Crystal record: BaScN3 (Pm-3m)

BaScN3 was built from BaBiO3 (Pm-3m) by replacing O by N, then replacing Bi by Sc.

How was it computed?
Structure relaxed by r2SCAN in our DFT code. Relaxed separately: the hybrid HSE06 (our DFT code), PBEsol (our DFT code) and the machine-learned potential PET-MAD-S 1.6.

Computing times, on virtual CPUs of a shared AMD EPYC server
Method | k-points | One run
r2SCAN (our DFT code) | 9×9×9 | 16 s on 1 CPU
r2SCAN (VASP) | 9×9×9 | not given
PBEsol (our DFT code) | 9×9×9 | 8.9 s on 1 CPU
MN15-L (VASP) | 9×9×9 | not given
r2SCAN+SOC (our DFT code) | 9×9×9 | 21 s on 1 CPU
HSE06 (our DFT code) | 9×9×9 | 33 s on 4 CPUs
HISS (our DFT code) | 9×9×9 | 34 s on 4 CPUs
PET-MAD-S 1.6 | n/a | under 1 s on 1 CPU
One run is the wall time to compute the 5-atom cell from scratch, at fixed geometry with those k-points, plus any analysis of its bands, orbitals and charges, which differs between methods.

HSE06 tends to make a metal's bands too wide and its moments too large, so a GGA is often nearer to measurement. The density of states is a broadened average over interpolated bands, and can be 20% or more from the value at the Fermi level itself. The k-mesh alone can make changes of about 3% in the density of states, so its trend here is hardly resolved.

Where are the atoms?
The crystal is cubic, Pm-3m (No. 221), with a = 4.278 Å. Its sites are N 3c (0, 1/2, 1/2); Ba 1a (0, 0, 0); Sc 1b (1/2, 1/2, 1/2).

What does the calculation predict?
Property | r2SCAN | HSE06 | PBEsol | PET-MAD-S 1.6
Formation energy (eV/atom) | −0.041 | 0.389 | −0.044 | −0.132
Volume per atom (Å³) | 15.66 | 15.60 | 15.14 | 15.64
Bulk modulus (GPa) | n/a | n/a | 107 | n/a
Density of states within 0.4 eV of E_F (states/eV per atom) | 1.06 | 0.83 | 1.05 | n/a

It has no band gap in r2SCAN, and the states at the Fermi level are mainly N p. It has none in HSE06 or HISS either. In VASP, r2SCAN gives a formation energy of −0.086 eV/atom.

What is known of its stability?
At 0 K, PBEsol finds no imaginary vibration at the zone centre, though PET-MAD-S 1.6 finds almost no stiffness against one strain.